Relaxed structures: BeO

In BeO, every O atom was replaced by S or Te. Each began in the structure of BeO, and the atoms and the lattice relaxed within its symmetry.

BeO (P63mc), relaxed in PBEsol (VASP):
{"group": "P6_3mc", "cell": {"a": 2.696, "c": 4.378}, "sites": [["Be", "2b", "1/3", "2/3", 0.9999], ["O", "2b", "1/3", "2/3", 0.3776]]}

BeO (P63mc), relaxed in LDA (Quantum ESPRESSO):
{"group": "P6_3mc", "cell": {"a": 2.659, "c": 4.32}, "sites": [["Be", "2b", "1/3", "2/3", 0], ["O", "2b", "1/3", "2/3", 0.3775]]}

BeTe (P63mc), relaxed in LDA (Quantum ESPRESSO):
{"group": "P6_3mc", "cell": {"a": 3.911, "c": 6.461}, "sites": [["Be", "2b", "1/3", "2/3", 0.0021], ["Te", "2b", "1/3", "2/3", 0.3754]]}
